Computed properties of Y6SbP2S3 (C2/m)

The starting structure is a calculated one from the Alexandria database (agm004600484).

Method
We optimised the atoms and lattice with plane-wave r2SCAN in our DFT code, keeping the symmetry. For comparison we relaxed it with PBEsol (our DFT code), the machine-learned potential MACE-MPA-0 and the hybrid HSE06 (our DFT code).

Computing times, on virtual CPUs of a shared Intel Xeon server
Method | k-points | One run
r2SCAN (our DFT code) | 7×4×7 | 2.2 min on 2 CPUs
r2SCAN (VASP) | 7×4×7 | not given
PBEsol (our DFT code) | 7×4×7 | 2.1 min on 2 CPUs
v2-sregTM (VASP) | 7×4×7 | not given
r2SCAN+SOC (our DFT code) | 7×4×7 | 3.1 min on 4 CPUs
HSE06 (our DFT code) | 7×4×7 | 2 min on 8 CPUs
MACE-MPA-0 | n/a | under 1 s on 1 CPU
One run is the wall time to compute the 12-atom cell from scratch, at fixed geometry with those k-points, plus any analysis of its bands, orbitals and charges, which differs between methods.

The formation energy's elemental references include orthorhombic P and the S8 molecule. HSE06 tends to make a metal's bands too wide and its moments too large, so a GGA is often nearer to measurement. The density of states is a broadened average over interpolated bands, and can be 20% or more from the value at the Fermi level itself.

Properties
Property | Method and value
Formation energy (eV/atom) | r2SCAN gives −2.028, PBEsol gives −1.847, MACE-MPA-0 gives −1.751, HSE06 gives −1.973
Bulk modulus (GPa) | PBEsol gives 88, MACE-MPA-0 gives 76, HSE06 gives 85
Density of states within 0.4 eV of E_F (states/eV per atom) | r2SCAN gives 0.30, PBEsol gives 0.30, HSE06 gives 0.26
Shear modulus (GPa) | PBEsol gives 56, MACE-MPA-0 gives 48, HSE06 gives 56

Stability
At 0 K, PBEsol finds no imaginary vibration at the zone centre.

Structure
The crystal is monoclinic (C2/m). Its primitive cell in fractional coordinates:
a, b, c = 4.028, 8.087, 9.002 Å; α, β, γ = 102.47°, 102.93°, 90°
P 0.3323 0.6641 0.6646
P 0.6677 0.3359 0.3354
S 0 0.5 0
S 0.335 0.167 0.6701
S 0.665 0.833 0.3299
Y 0.1699 0.5785 0.3398
Y 0.8301 0.4215 0.6602
Y 0.1734 0.0984 0.3469
Y 0.8266 0.9016 0.6531
Y 0.4961 0.7306 0.9923
Y 0.5039 0.2694 0.0077
Sb 0 0 0